Relaxed structures: Sc3GaC

In Sc3GaC, every Ga atom was replaced by Al, In, Sn or Tl. Each began in the structure of Sc3GaC, and the atoms and the lattice relaxed within its symmetry.

Sc3SnC (Pm-3m), relaxed in PBE (VASP):
{"group": "Pm-3m", "cell": {"a": 4.535}, "sites": [["C", "1b", 0.5, 0.5, 0.5], ["Sc", "3c", 0, 0.5, 0.5], ["Sn", "1a", 0, 0, 0]]}

Sc3TlC (Pm-3m), relaxed in PBE (VASP):
{"group": "Pm-3m", "cell": {"a": 4.556}, "sites": [["C", "1b", 0.5, 0.5, 0.5], ["Sc", "3c", 0, 0.5, 0.5], ["Tl", "1a", 0, 0, 0]]}
